Relaxed structures: BaO

Hydrostatic pressure was applied to BaO. The atoms and the lattice relaxed at each pressure.

BaO (Fm-3m), relaxed in WC (Quantum ESPRESSO):
{"group": "Fm-3m", "cell": {"a": 5.489}, "sites": [["Ba", "4a", 0, 0, 0], ["O", "4b", 0, 0, 0.5]]}

BaO (Fm-3m), relaxed in LC-ωPBE (VASP):
{"group": "Fm-3m", "cell": {"a": 5.521}, "sites": [["Ba", "4a", 0, 0, 0], ["O", "4b", 0, 0, 0.5]]}

BaO (Fm-3m), at 0.5 GPa, relaxed in r2SCAN (VASP):
{"group": "Fm-3m", "cell": {"a": 5.531}, "sites": [["Ba", "4a", 0, 0, 0], ["O", "4b", 0, 0, 0.5]]}

BaO (Fm-3m), at 0.5 GPa, relaxed in PBEsol (VASP):
{"group": "Fm-3m", "cell": {"a": 5.477}, "sites": [["Ba", "4a", 0, 0, 0], ["O", "4b", 0, 0, 0.5]]}

BaO (Fm-3m), at 0.5 GPa, relaxed in WC (Quantum ESPRESSO):
{"group": "Fm-3m", "cell": {"a": 5.477}, "sites": [["Ba", "4a", 0, 0, 0], ["O", "4b", 0, 0, 0.5]]}

BaO (Fm-3m), at 0.5 GPa, relaxed in LC-ωPBE (VASP):
{"group": "Fm-3m", "cell": {"a": 5.512}, "sites": [["Ba", "4a", 0, 0, 0], ["O", "4b", 0, 0, 0.5]]}

BaO (Fm-3m), at 1 GPa, relaxed in r2SCAN (VASP):
{"group": "Fm-3m", "cell": {"a": 5.519}, "sites": [["Ba", "4a", 0, 0, 0], ["O", "4b", 0, 0, 0.5]]}

BaO (Fm-3m), at 1 GPa, relaxed in PBEsol (VASP):
{"group": "Fm-3m", "cell": {"a": 5.466}, "sites": [["Ba", "4a", 0, 0, 0], ["O", "4b", 0, 0, 0.5]]}

BaO (Fm-3m), at 1 GPa, relaxed in WC (Quantum ESPRESSO):
{"group": "Fm-3m", "cell": {"a": 5.466}, "sites": [["Ba", "4a", 0, 0, 0], ["O", "4b", 0, 0, 0.5]]}

BaO (Fm-3m), at 1 GPa, relaxed in LC-ωPBE (VASP):
{"group": "Fm-3m", "cell": {"a": 5.507}, "sites": [["Ba", "4a", 0, 0, 0], ["O", "4b", 0, 0, 0.5]]}

BaO (Fm-3m), at 2 GPa, relaxed in r2SCAN (VASP):
{"group": "Fm-3m", "cell": {"a": 5.497}, "sites": [["Ba", "4a", 0, 0, 0], ["O", "4b", 0, 0, 0.5]]}

BaO (Fm-3m), at 2 GPa, relaxed in PBEsol (VASP):
{"group": "Fm-3m", "cell": {"a": 5.445}, "sites": [["Ba", "4a", 0, 0, 0], ["O", "4b", 0, 0, 0.5]]}

BaO (Fm-3m), at 2 GPa, relaxed in WC (Quantum ESPRESSO):
{"group": "Fm-3m", "cell": {"a": 5.445}, "sites": [["Ba", "4a", 0, 0, 0], ["O", "4b", 0, 0, 0.5]]}

BaO (Fm-3m), at 2 GPa, relaxed in LC-ωPBE (VASP):
{"group": "Fm-3m", "cell": {"a": 5.477}, "sites": [["Ba", "4a", 0, 0, 0], ["O", "4b", 0, 0, 0.5]]}
